Computed properties of Ba2ZnGa (P4/mmm)

This crystal was derived from Ba2ZnIn (P4/mmm) by replacing In by Ga.

How was it computed?
The geometry is from r2SCAN (our DFT code, 500 eV cutoff) under symmetry constraints. Values from the hybrid HSE06 (our DFT code) follow a separate relaxation.

Computing times, on virtual CPUs of a shared AMD EPYC server
Method | k-points | One run
r2SCAN (our DFT code) | 7×7×10 | 41 s on 1 CPU
LAK (VASP) | 7×7×10 | not given
mBEEF (VASP) | 7×7×10 | not given
HSE06 (our DFT code) | 6×6×8 | 35 s on 4 CPUs
One run is the wall time to compute the 4-atom cell from scratch, at fixed geometry with those k-points, plus any analysis of its bands, orbitals and charges, which differs between methods.

The plasma energy is the unscreened one, from the bands' slopes on the Fermi surface, which was sampled on a fine grid of its own, and not on the k-mesh. It is not the plasmon's energy, which is shifted by transitions between bands. Among metals that have been measured, Drude fits to optical data mostly come within 10% of such values for simple and noble metals. They are up to about 40% lower for transition metals and their compounds, and lower still for strongly correlated ones. The mean over directions is a root mean square. The product ρλ of resistivity and mean free path follows from the Fermi surface alone, which was sampled on a fine grid of its own, and not on the k-mesh. It assumes one mean free path λ for all electrons, and gives neither ρ nor λ by itself. The smaller it is, the less resistivity a thin film's or wire's surfaces add. As a guide to real films it is rough: among metals that have been measured, fits to resistivity against thickness match it for some, and are larger for most, at times tenfold. The mean over directions is a harmonic one, and can be far from the value in any one direction: here the values in the basal plane and along c differ by a factor of up to 1.9. HSE06 tends to make a metal's bands too wide and its moments too large, so a GGA is often nearer to measurement.

Where are the atoms?
The crystal is tetragonal (P4/mmm). Its primitive cell in POSCAR format:
Ba2ZnGa
1.0
5.804 0 0
0 5.804 0
0 0 4.0344
Zn Ga Ba
1 1 2
Direct
0 0 0
0.5 0.5 0
0 0.5 0.5
0.5 0 0.5

What does the calculation predict?
Formation energy (eV/atom): r2SCAN gives −0.264, HSE06 gives −0.231
Volume per atom (Å³): r2SCAN gives 33.98, HSE06 gives 34.72
Drude plasma energy (mean over directions), in eV: r2SCAN gives 3.69
Resistivity times mean free path, ρλ (mean over directions), in 10⁻¹⁶ Ω m²: r2SCAN gives 19.9

It has no band gap in r2SCAN. It has none in HSE06 either.

What is known of its stability?
At 0 K, PBEsol in our DFT code finds a vibration that is very soft or unstable, though HSE06 finds no imaginary vibration at the zone centre.